Relaxed structures: TiTaNb3

One point defect at a time was put into TiTaNb3: Ti vacancy; Ti-on-Nb antisite (next to 4 Nb, 2 Ta and 2 Ti). The perfect cell has 30 atoms. Its lattice was held, and the atoms relaxed.

TiTaNb3 (P-1), relaxed in r2SCAN:
{"group": "P-1", "cell": {"a": 4.616, "b": 5.768, "c": 7.338, "alpha": 105.16, "beta": 108.33, "gamma": 90.0}, "sites": [["Nb", "2i", 0.0982, 0.651, 0.1973], ["Nb", "2i", 0.2954, 0.9477, 0.5905], ["Nb", "2i", 0.4936, 0.2418, 0.9862], ["Ta", "2i", 0.3045, 0.4601, 0.6092], ["Ti", "2i", 0.1014, 0.1565, 0.2037]]}

TiTaNb3 (P-1), relaxed in PBEsol:
{"group": "P-1", "cell": {"a": 4.576, "b": 5.7, "c": 7.278, "alpha": 105.09, "beta": 108.32, "gamma": 90.0}, "sites": [["Nb", "2i", 0.0978, 0.6507, 0.1966], ["Nb", "2i", 0.2957, 0.9478, 0.5914], ["Nb", "2i", 0.4944, 0.2427, 0.9882], ["Ta", "2i", 0.3041, 0.4586, 0.6083], ["Ti", "2i", 0.1013, 0.1555, 0.2037]]}

A neutral Ti vacancy in TiTaNb3 (P-1), 30-atom cell, relaxed in r2SCAN:
29
Lattice="1.5891 -4.616 -5.5451 -5.3765 2.308 -5.5446 6.9656 6.924 -0.0005" pbc="T T T"
Nb -1.093 -0.084 -10.746
Nb 1.148 4.596 -9.167
Ta -0.362 -2.276 -8.567
Ta -0.264 2.306 -8.544
Ta -1.921 0.119 -7.993
Nb 3.589 4.614 -7.604
Nb 3.52 -0.016 -7.465
Nb 2.057 6.815 -7.001
Nb 2.093 2.324 -6.896
Ti 0.437 -0.033 -6.364
Ti 0.414 4.625 -6.367
Nb 5.796 4.604 -5.851
Nb 5.825 0.004 -5.816
Nb -1.074 2.326 -5.81
Nb 4.344 2.316 -5.268
Nb -2.683 0.092 -5.221
Ti 2.769 -0.036 -4.652
Ti 2.77 4.656 -4.69
Nb 1.17 -2.373 -4.259
Nb 1.172 6.984 -4.271
Nb 1.122 2.297 -4.171
Nb -0.355 0.002 -3.612
Nb -0.37 4.624 -3.617
Ta 5.102 4.626 -3.037
Ta 3.446 2.286 -2.531
Ta 3.48 6.86 -2.493
Nb 1.875 0.022 -1.841
Nb 0.429 2.362 -1.404
Ti 5.851 6.903 -0.871

A neutral Ti vacancy in TiTaNb3 (P-1), 30-atom cell, relaxed in PBEsol:
29
Lattice="1.5696 -4.5762 -5.4794 -5.3399 2.2881 -5.4873 6.9094 6.8643 0.0079" pbc="T T T"
Nb -1.101 -0.081 -10.638
Nb 1.143 4.557 -9.054
Ta -0.367 -2.262 -8.479
Ta -0.282 2.28 -8.459
Ta -1.914 0.099 -7.912
Nb 3.541 4.576 -7.496
Nb 3.478 -0.011 -7.378
Nb 2.02 6.77 -6.903
Nb 2.053 2.302 -6.82
Ti 0.415 -0.028 -6.296
Ti 0.409 4.591 -6.295
Nb -1.078 2.305 -5.753
Nb 5.748 4.566 -5.773
Nb 5.771 0.001 -5.74
Nb -2.663 0.074 -5.169
Nb 4.295 2.298 -5.201
Ti 2.739 -0.029 -4.615
Ti 2.737 4.612 -4.626
Nb 1.16 -2.339 -4.198
Nb 1.165 6.922 -4.2
Nb 1.118 2.276 -4.122
Nb -0.351 0.002 -3.569
Nb -0.361 4.585 -3.581
Ta 5.057 4.585 -2.998
Ta 3.416 2.27 -2.493
Ta 3.455 6.807 -2.452
Nb 1.858 0.015 -1.827
Nb 0.417 2.34 -1.389
Ti 5.814 6.849 -0.834

A neutral Ti-on-Nb antisite (next to 4 Nb, 2 Ta and 2 Ti) in TiTaNb3 (P-1), 30-atom cell, relaxed in r2SCAN:
30
Lattice="1.5891 -4.616 -5.5451 -5.3765 2.308 -5.5446 6.9656 6.924 -0.0005" pbc="T T T"
Ti -2.608 -2.317 -10.219
Nb 2.702 2.329 -9.72
Nb 1.226 4.61 -9.174
Ta -0.303 -2.306 -8.51
Ta -0.279 2.309 -8.536
Ta -1.919 0.02 -8.102
Nb 3.513 -0.003 -7.48
Ti 3.529 4.616 -7.464
Nb 2.061 2.289 -6.883
Nb 2.065 6.951 -6.865
Ti 0.447 4.606 -6.453
Ti 0.425 -0.001 -6.419
Nb 5.797 -0.005 -5.841
Nb -1.18 2.305 -5.824
Nb 5.811 4.615 -5.813
Nb -2.615 -0.024 -5.287
Nb 4.351 2.332 -5.291
Nb -2.604 4.622 -5.255
Ti 2.759 0.004 -4.677
Ti 2.738 4.632 -4.669
Nb 1.111 -2.324 -4.178
Nb 1.107 2.299 -4.208
Nb -0.345 0.005 -3.607
Nb -0.341 4.612 -3.623
Ta 5.107 4.611 -2.993
Ta 3.454 2.311 -2.552
Ta 3.461 6.898 -2.567
Nb 1.925 0.008 -1.931
Nb 0.483 2.307 -1.342
Ti 5.797 6.928 -0.87

A neutral Ti-on-Nb antisite (next to 4 Nb, 2 Ta and 2 Ti) in TiTaNb3 (P-1), 30-atom cell, relaxed in PBEsol:
30
Lattice="1.5696 -4.5762 -5.4794 -5.3399 2.2881 -5.4873 6.9094 6.8643 0.0079" pbc="T T T"
Ti -2.599 -2.292 -10.117
Nb 2.683 2.309 -9.602
Nb 1.22 4.572 -9.061
Ta -0.316 -2.288 -8.429
Ta -0.29 2.289 -8.447
Ta -1.911 0.014 -8.006
Nb 3.471 -0.001 -7.387
Ti 3.478 4.579 -7.377
Nb 2.026 2.273 -6.804
Nb 2.031 6.888 -6.795
Ti 0.44 4.569 -6.363
Ti 0.411 -0.003 -6.34
Nb 5.748 -0.004 -5.761
Nb -1.172 2.286 -5.762
Nb 5.751 4.574 -5.745
Nb -2.606 -0.022 -5.226
Nb 4.307 2.31 -5.215
Nb -2.594 4.581 -5.2
Ti 2.732 0.004 -4.624
Ti 2.715 4.59 -4.608
Nb 1.104 2.281 -4.152
Nb 1.109 -2.304 -4.132
Nb -0.344 0.004 -3.569
Nb -0.337 4.572 -3.578
Ta 5.056 4.575 -2.96
Ta 3.428 2.291 -2.51
Ta 3.429 6.843 -2.519
Nb 1.904 0.005 -1.912
Nb 0.463 2.285 -1.332
Ti 5.749 6.863 -0.848
